Nb4Mo3Pt (Pmmm)

Nb4Mo3Pt was modelled from Nb4Mo3Ru (Pmmm) by replacing Ru by Pt.

Method
We optimised the atoms and lattice with plane-wave r2SCAN in our DFT code, keeping the symmetry. For comparison we relaxed it with the hybrid HSE06 (our DFT code) and PBEsol (our DFT code).

Computing times, on virtual CPUs of a shared AMD EPYC server
Method | k-points | One run
r2SCAN (our DFT code) | 12×8×4 | 81 s on 1 CPU
PBEsol (our DFT code) | 12×8×4 | 60 s on 1 CPU
OFR2 (VASP) | 12×8×4 | not given
r2SCAN (our DFT code, second run) | 12×8×4 | 54 s on 1 CPU
HSE06 (our DFT code) | 10×7×3 | 90 s on 4 CPUs
PBEsol+DMFT (w2dynamics) | 10×8×4 | not given
One run is the wall time to compute the 8-atom cell from scratch, at fixed geometry with those k-points, plus any analysis of its bands, orbitals and charges, which differs between methods. DMFT's k-points and times are for primitive cells, which can have fewer atoms, and one run covers its bands and all the iterations of its loop.

HSE06 tends to make a metal's bands too wide and its moments too large, so a GGA is often nearer to measurement. The density of states is a broadened average over interpolated bands, and can be 20% or more from the value at the Fermi level itself.

Structure
data_Nb4Mo3Pt
_symmetry_space_group_name_H-M 'Pmmm'
_symmetry_Int_Tables_number 47
_cell_length_a 3.26
_cell_length_b 4.555
_cell_length_c 8.992
_cell_angle_alpha 90
_cell_angle_beta 90
_cell_angle_gamma 90
loop_
_atom_site_label
_atom_site_fract_x
_atom_site_fract_y
_atom_site_fract_z
Nb1 0 0 0
Nb2 0 0 0.5
Nb3 0 0.5 0.2442
Mo1 0.5 0.5 0
Mo2 0.5 0 0.2565
Pt1 0.5 0.5 0.5

Properties
Formation energy (eV/atom): r2SCAN gives −0.254, HSE06 gives −0.288, PBEsol gives −0.227
Volume per atom (Å³): r2SCAN gives 16.69, HSE06 gives 16.47, PBEsol gives 16.32
Bulk modulus (GPa): HSE06 gives 239, PBEsol gives 236
Density of states at E_F (states/eV per atom): r2SCAN gives 0.65, HSE06 gives 0.47, PBEsol gives 0.72
Shear modulus (GPa): PBEsol gives 88
Debye temperature from elasticity (K): PBEsol gives 375

It has no band gap in r2SCAN, and the states at the Fermi level are mainly Nb d and Mo d. It has none in HSE06 either. Dynamical mean-field theory (PBEsol+DMFT in w2dynamics; U = 3.2 eV and J = 0.53 eV on Mo d; U = 3 eV and J = 0.48 eV on Nb d) describes the paramagnet at 600 K. Such results depend on U and J. The paramagnet is a Fermi liquid. It has a mass enhancement of 1.1 and no large unscreened d moment.

Stability
At 0 K, r2SCAN finds no imaginary vibration at the zone centre, though the machine-learned potential MACE-MPA-0 finds it unstable, with imaginary vibration in a supercell of 64 atoms (down to 66i cm⁻¹).